Relaxed structures: TiS3

In TiS3, a fraction x of the S atoms was replaced by Se. Every composition used one cell of 8 atoms with 6 of these sites, and the atoms and the lattice relaxed.

Ti2SeS5 (Pm), relaxed in rev-vdW-DF2 (VASP):
{"group": "Pm", "cell": {"a": 4.982, "b": 3.417, "c": 8.964, "beta": 95.97}, "sites": [["S", "1a", 0.2605, 0, 0.5474], ["S", "1a", 0.3923, 0, 0.1759], ["S", "1a", 0.9823, 0, 0.1854], ["S", "1b", 0.5844, 0.5, 0.8039], ["S", "1b", 0.7439, 0.5, 0.4493], ["Se", "1b", 0.0318, 0.5, 0.8412], ["Ti", "1a", 0.7803, 0, 0.6486], ["Ti", "1b", 0.2246, 0.5, 0.3484]]}

Ti2SeS5 (Pm), relaxed in r2SCAN+D3(BJ) (VASP):
{"group": "Pm", "cell": {"a": 4.998, "b": 3.422, "c": 8.975, "beta": 97.32}, "sites": [["S", "1a", 0.261, 0, 0.5467], ["S", "1a", 0.3778, 0, 0.1789], ["S", "1a", 0.9736, 0, 0.1837], ["S", "1b", 0.6027, 0.5, 0.8059], ["S", "1b", 0.7408, 0.5, 0.4499], ["Se", "1b", 0.042, 0.5, 0.838], ["Ti", "1a", 0.7851, 0, 0.6477], ["Ti", "1b", 0.217, 0.5, 0.3492]]}

TiSe2S (P21/m), relaxed in rev-vdW-DF2 (VASP):
{"group": "P2_1/m", "cell": {"a": 5.141, "b": 3.491, "c": 9.144, "beta": 98.76}, "sites": [["S", "2e", 0.0555, 0.75, 0.8109], ["Se", "2e", 0.2671, 0.25, 0.5519], ["Se", "2e", 0.3662, 0.25, 0.1532], ["Ti", "2e", 0.2035, 0.75, 0.3362]]}

TiSe2S (P21/m), relaxed in r2SCAN+D3(BJ) (VASP):
{"group": "P2_1/m", "cell": {"a": 5.17, "b": 3.508, "c": 9.094, "beta": 98.43}, "sites": [["S", "2e", 0.0445, 0.75, 0.8118], ["Se", "2e", 0.2659, 0.25, 0.5511], ["Se", "2e", 0.3665, 0.25, 0.1558], ["Ti", "2e", 0.2066, 0.75, 0.3389]]}

Ti2Se5S (Pm), relaxed in rev-vdW-DF2 (VASP):
{"group": "Pm", "cell": {"a": 5.202, "b": 3.489, "c": 9.189, "beta": 97.42}, "sites": [["S", "1b", 0.0369, 0.5, 0.8112], ["Se", "1a", 0.2638, 0, 0.5529], ["Se", "1a", 0.4091, 0, 0.1689], ["Se", "1a", 0.9351, 0, 0.1736], ["Se", "1b", 0.6185, 0.5, 0.8438], ["Se", "1b", 0.7363, 0.5, 0.45], ["Ti", "1a", 0.7883, 0, 0.664], ["Ti", "1b", 0.212, 0.5, 0.3357]]}

TiSe3 (P21/m), relaxed in rev-vdW-DF2 (VASP):
{"group": "P2_1/m", "cell": {"a": 5.284, "b": 3.515, "c": 9.197, "beta": 96.36}, "sites": [["Se", "2e", 0.0423, 0.75, 0.8256], ["Se", "2e", 0.2607, 0.25, 0.5511], ["Se", "2e", 0.4115, 0.25, 0.1699], ["Ti", "2e", 0.2191, 0.75, 0.3388]]}
